Relaxed structures: Sn

In pure Sn, one Sn atom in 32 was replaced by Mg or Ti. All runs used one cell of 32 atoms, in which the atoms and the lattice relaxed.

Sn (Fd-3m), relaxed in optB88-vdW (CP2K):
{"group": "Fd-3m", "origin": 2, "cell": {"a": 6.703}, "sites": [["Sn", "8b", 0.125, 0.125, 0.625]]}

Mg substituting for Sn in Sn (Fd-3m), 1 in 32, relaxed in r2SCAN (our DFT code):
{"group": "I-43m", "cell": {"a": 13.125}, "sites": [["Mg", "2a", 0, 0, 0], ["Sn", "6b", 0, 0, 0.5], ["Sn", "8c", 0.1225, 0.1225, 0.1225], ["Sn", "24g", 0.0033, 0.2498, 0.2498], ["Sn", "24g", 0.1243, 0.1243, 0.6266]]}

Mg substituting for Sn in Sn (Fd-3m), 1 in 32, relaxed in PBEsol (our DFT code):
{"group": "I-43m", "cell": {"a": 13.073}, "sites": [["Mg", "2a", 0, 0, 0], ["Sn", "6b", 0, 0, 0.5], ["Sn", "8c", 0.1224, 0.1224, 0.1224], ["Sn", "24g", 0.0035, 0.2499, 0.2499], ["Sn", "24g", 0.1242, 0.1242, 0.6268]]}

Mg substituting for Sn in Sn (Fd-3m), 1 in 32, relaxed in BEEF-vdW (VASP):
{"group": "I-43m", "cell": {"a": 13.426}, "sites": [["Mg", "2a", 0, 0, 0], ["Sn", "6b", 0, 0, 0.5], ["Sn", "8c", 0.1219, 0.1219, 0.1219], ["Sn", "24g", 0.0038, 0.2497, 0.2497], ["Sn", "24g", 0.1242, 0.1242, 0.6269]]}

Mg substituting for Sn in Sn (Fd-3m), 1 in 32, relaxed in r2SCAN+D3(BJ) (our DFT code):
{"group": "I-43m", "cell": {"a": 13.061}, "sites": [["Mg", "2a", 0, 0, 0], ["Sn", "6b", 0, 0, 0.5], ["Sn", "8c", 0.1224, 0.1224, 0.1224], ["Sn", "24g", 0.0033, 0.2498, 0.2498], ["Sn", "24g", 0.1243, 0.1243, 0.6266]]}

Mg substituting for Sn in Sn (Fd-3m), 1 in 32, relaxed in HSE06 (our DFT code):
{"group": "I-43m", "cell": {"a": 13.11}, "sites": [["Mg", "2a", 0, 0, 0], ["Sn", "6b", 0, 0, 0.5], ["Sn", "8c", 0.1229, 0.1229, 0.1229], ["Sn", "24g", 0.003, 0.2499, 0.2499], ["Sn", "24g", 0.1243, 0.1243, 0.6266]]}

Ti substituting for Sn in Sn (Fd-3m), 1 in 32, relaxed in r2SCAN (our DFT code):
{"group": "I-43m", "cell": {"a": 13.111}, "sites": [["Sn", "6b", 0, 0, 0.5], ["Sn", "8c", 0.1216, 0.1216, 0.1216], ["Sn", "24g", 0.0016, 0.2497, 0.2497], ["Sn", "24g", 0.1247, 0.1247, 0.626], ["Ti", "2a", 0, 0, 0]]}

Ti substituting for Sn in Sn (Fd-3m), 1 in 32, relaxed in PBEsol (our DFT code):
{"group": "I-43m", "cell": {"a": 13.052}, "sites": [["Sn", "6b", 0, 0, 0.5], ["Sn", "8c", 0.1207, 0.1207, 0.1207], ["Sn", "24g", 0.0021, 0.2496, 0.2496], ["Sn", "24g", 0.1246, 0.1246, 0.6263], ["Ti", "2a", 0, 0, 0]]}

Ti substituting for Sn in Sn (Fd-3m), 1 in 32, relaxed in BEEF-vdW (VASP):
{"group": "I-43m", "cell": {"a": 13.396}, "sites": [["Sn", "6b", 0, 0, 0.5], ["Sn", "8c", 0.1205, 0.1205, 0.1205], ["Sn", "24g", 0.0022, 0.2495, 0.2495], ["Sn", "24g", 0.1246, 0.1246, 0.6264], ["Ti", "2a", 0, 0, 0]]}

Ti substituting for Sn in Sn (Fd-3m), 1 in 32, relaxed in HSE06 (our DFT code):
{"group": "I-43m", "cell": {"a": 13.086}, "sites": [["Sn", "6b", 0, 0, 0.5], ["Sn", "8c", 0.122, 0.122, 0.122], ["Sn", "24g", 0.0012, 0.2496, 0.2496], ["Sn", "24g", 0.1248, 0.1248, 0.6258], ["Ti", "2a", 0, 0, 0]]}

Ti substituting for Sn in Sn (Fd-3m), 1 in 32, relaxed in optB88-vdW (CP2K):
{"group": "I-43m", "cell": {"a": 13.364}, "sites": [["Sn", "6b", 0, 0, 0.5], ["Sn", "8c", 0.1198, 0.1198, 0.1198], ["Sn", "24g", 0.0019, 0.2493, 0.2493], ["Sn", "24g", 0.1249, 0.1249, 0.6261], ["Ti", "2a", 0, 0, 0]]}
